Relaxed structures: Nb4VCo5

In Nb4VCo5, every Nb atom was replaced by Mo or Ta. Each began in the structure of Nb4VCo5, and the atoms and the lattice relaxed within its symmetry.

Nb4VCo5 (P4/mmm), relaxed in PBEsol (VASP):
{"group": "P4/mmm", "cell": {"a": 2.757, "c": 17.284}, "sites": [["Co", "1d", 0.5, 0.5, 0.5], ["Co", "2h", 0.5, 0.5, 0.0786], ["Co", "2h", 0.5, 0.5, 0.2935], ["Nb", "2g", 0, 0, 0.1906], ["Nb", "2g", 0, 0, 0.3964], ["V", "1a", 0, 0, 0]]}
